Trigonal SrFe2O6 from first principles

This crystal was modelled from SrRu2O6 (P-31m) by replacing Ru by Fe.

How was it computed?
Structure relaxed by r2SCAN in the program VASP. Also run on that structure: the hybrid HSE06 (Quantum ESPRESSO). Relaxed separately: PBEsol (VASP).

Computing times, on virtual CPUs of a shared AMD EPYC server
Method | k-points | One run
r2SCAN (VASP) | 6×6×5 | not given
PBEsol (VASP) | 6×6×5 | not given
r2SCAN+rVV10 (VASP) | 6×6×5 | not given
MGGAC (VASP) | 6×6×5 | not given
r2SCAN0 (VASP) | 3×3×3 | not given
HSE06 (Quantum ESPRESSO) | 3×3×3 | 26 min on 16 CPUs
PBEsol+DMFT (w2dynamics) | 10×10×8 | not given
One run is the wall time to compute the 9-atom cell from scratch, at fixed geometry with those k-points, plus any analysis of its bands, orbitals and charges, which differs between methods. DMFT's k-points and times are for primitive cells, which can have fewer atoms, and one run covers its bands and all the iterations of its loop.

The spins were started parallel, and another order may lie lower.

What does the calculation predict?
Property | Method and value
Band gap (eV) | r2SCAN gives 0.96, HSE06 gives 2.42, PBEsol gives 0.07
Formation energy (eV/atom) | r2SCAN gives −1.747, PBEsol gives −1.639
Spin moment per atom (μB) | r2SCAN gives 0.67, HSE06 gives 0.67, PBEsol gives 0.67
Volume per atom (Å³) | r2SCAN gives 12.42, PBEsol gives 12.28
Bulk modulus (GPa) | r2SCAN gives 115, PBEsol gives 113
Harmonic-mean hole mass (m_e) | r2SCAN gives 1.47

In r2SCAN the valence edge is mainly O p; the conduction edge is mainly Fe d. r2SCAN0 typically makes a semiconductor's gap 0.7 eV too wide. The hybrid r2SCAN0 in the program VASP disagrees on the band gap, giving 3.15 eV. Dynamical mean-field theory (PBEsol+DMFT in w2dynamics; U = 7.2 eV and J = 0.82 eV on Fe d; a static U of 8 eV on O p) describes the paramagnet at 600 K. Such results depend on U and J, and a gap is typically 0.6 eV off. The paramagnet is an insulator, whose states are 36% Fe d just below the gap and 80% just above. It has a gap of about 1.3 eV and unscreened d moments of up to 2.8 μB.

What is known of its stability?
At 0 K, the machine-learned potential PET-OMat-S finds no imaginary vibration in a supercell of 72 atoms.

Where are the atoms?
data_SrFe2O6
_symmetry_space_group_name_H-M 'P-31m'
_symmetry_Int_Tables_number 162
_cell_length_a 4.879
_cell_length_b 4.879
_cell_length_c 5.42
_cell_angle_alpha 90
_cell_angle_beta 90
_cell_angle_gamma 120
loop_
_atom_site_label
_atom_site_fract_x
_atom_site_fract_y
_atom_site_fract_z
O1 0 0.3822 0.3085
Sr1 0 0 0
Fe1 0.3333 0.6667 0.5

Sr has 6 O at 2.50 Å; Fe has 6 O at 1.84 Å.